Relaxed structures: Na2TiF6

In Na2TiF6, every Ti atom was replaced by Sn or Hf. Each began in the structure of Na2TiF6, and the atoms and the lattice relaxed within its symmetry.

Na2TiF6 (P-31m), relaxed in SCAN (GPAW):
{"group": "P-31m", "cell": {"a": 5.337, "c": 4.626}, "sites": [["F", "6k", 0, 0.2891, 0.2682], ["Na", "2c", "1/3", "2/3", 0], ["Ti", "1b", 0, 0, 0.5]]}

Na2SnF6 (P-31m), relaxed in rMS-RPBEl (VASP):
{"group": "P-31m", "cell": {"a": 5.635, "c": 4.892}, "sites": [["F", "6k", 0, 0.2919, 0.265], ["Na", "2c", "1/3", "2/3", 0], ["Sn", "1b", 0, 0, 0.5]]}

Na2HfF6 (P-31m), relaxed in r2SCAN (our DFT code):
{"group": "P-31m", "cell": {"a": 5.447, "c": 4.799}, "sites": [["F", "6k", 0, 0.3016, 0.2589], ["Hf", "1b", 0, 0, 0.5], ["Na", "2c", "1/3", "2/3", 0]]}

Na2HfF6 (P-31m), relaxed in PBEsol (our DFT code):
{"group": "P-31m", "cell": {"a": 5.504, "c": 4.798}, "sites": [["F", "6k", 0, 0.2986, 0.2595], ["Hf", "1b", 0, 0, 0.5], ["Na", "2c", "1/3", "2/3", 0]]}

Na2HfF6 (P-31m), relaxed in SCAN (GPAW):
{"group": "P-31m", "cell": {"a": 5.361, "c": 4.94}, "sites": [["F", "6k", 0, 0.3051, 0.2654], ["Hf", "1b", 0, 0, 0.5], ["Na", "2c", "1/3", "2/3", 0]]}

Na2HfF6 (P-31m), relaxed in rMS-RPBEl (VASP):
{"group": "P-31m", "cell": {"a": 5.631, "c": 4.93}, "sites": [["F", "6k", 0, 0.2922, 0.2644], ["Hf", "1b", 0, 0, 0.5], ["Na", "2c", "1/3", "2/3", 0]]}

Na2SnF6 (P-31m), held on the lattice of Na2TiF6, relaxed in r2SCAN (our DFT code):
{"group": "P-31m", "cell": {"a": 5.353, "c": 4.619}, "sites": [["F", "6k", 0, 0.3036, 0.2594], ["Na", "2c", "1/3", "2/3", 0], ["Sn", "1b", 0, 0, 0.5]]}

Na2SnF6 (P-31m), held on the lattice of Na2TiF6, relaxed in PBEsol (our DFT code):
{"group": "P-31m", "cell": {"a": 5.405, "c": 4.624}, "sites": [["F", "6k", 0, 0.3023, 0.2594], ["Na", "2c", "1/3", "2/3", 0], ["Sn", "1b", 0, 0, 0.5]]}

Na2SnF6 (P-31m), held on the lattice of Na2TiF6, relaxed in SCAN (GPAW):
{"group": "P-31m", "cell": {"a": 5.339, "c": 4.625}, "sites": [["F", "6k", 0, 0.3032, 0.2592], ["Na", "2c", "1/3", "2/3", 0], ["Sn", "1b", 0, 0, 0.5]]}

Na2SnF6 (P-31m), held on the lattice of Na2TiF6, relaxed in rMS-RPBEl (VASP):
{"group": "P-31m", "cell": {"a": 5.547, "c": 4.785}, "sites": [["F", "6k", 0, 0.2965, 0.2628], ["Na", "2c", "1/3", "2/3", 0], ["Sn", "1b", 0, 0, 0.5]]}
